Relaxed structures: LiBC5

Films of LiBC5 with (010) faces were cut to different thicknesses. Each has the bulk's composition, and bare surfaces. Indices refer to the conventional cell of the ordered crystal (Amm2). On the hexagonal axes of the simpler crystal in which B and C aren't told apart, (010) is of the type {10-10}. The in-plane lattice was held at the bulk's, and all atoms relaxed.

The (010) surface of LiBC5 (Amm2), 3.8 Å film, relaxed in PBE (VASP):
7
Lattice="4.4286 0 0 0 3.8613 0 0 0 15.6257" pbc="T T F"
C 2.847 1.931 6.535
C 1.603 1.931 6.686
Li 2.146 0 7.813
C 0.749 1.931 7.813
B 3.706 1.931 7.813
C 1.603 1.931 8.94
C 2.847 1.931 9.091

The (010) surface of LiBC5 (Amm2), 7.6 Å film, relaxed in PBE (VASP):
14
Lattice="4.4286 0 0 0 3.8613 0 0 0 19.4454" pbc="T T F"
C 2.855 1.931 6.499
C 1.631 1.931 6.763
Li 2.187 0 7.742
C 0.76 1.931 7.841
B 3.695 1.931 7.779
C 1.467 1.931 9.113
C 2.905 1.931 9.101
C 0.69 1.931 10.344
C 3.682 1.931 10.332
C 2.975 1.931 11.605
Li 4.401 0 11.703
B 1.481 1.931 11.666
C 3.845 1.931 12.682
C 0.641 1.931 12.947

The (010) surface of LiBC5 (Amm2), 11.5 Å film, relaxed in PBE (VASP):
21
Lattice="4.4286 0 0 0 3.8613 0 0 0 23.2651" pbc="T T F"
C 2.864 1.931 6.503
C 1.638 1.931 6.754
Li 2.2 0 7.745
C 0.767 1.931 7.832
B 3.703 1.931 7.787
C 1.473 1.931 9.103
C 2.912 1.931 9.111
C 0.696 1.931 10.326
C 3.685 1.931 10.355
Li 4.371 0 11.633
B 1.472 1.931 11.633
C 2.999 1.931 11.633
C 0.696 1.931 12.939
C 3.685 1.931 12.91
C 1.473 1.931 14.162
C 2.912 1.931 14.154
C 0.767 1.931 15.433
Li 2.2 0 15.521
B 3.703 1.931 15.478
C 1.638 1.931 16.511
C 2.864 1.931 16.762
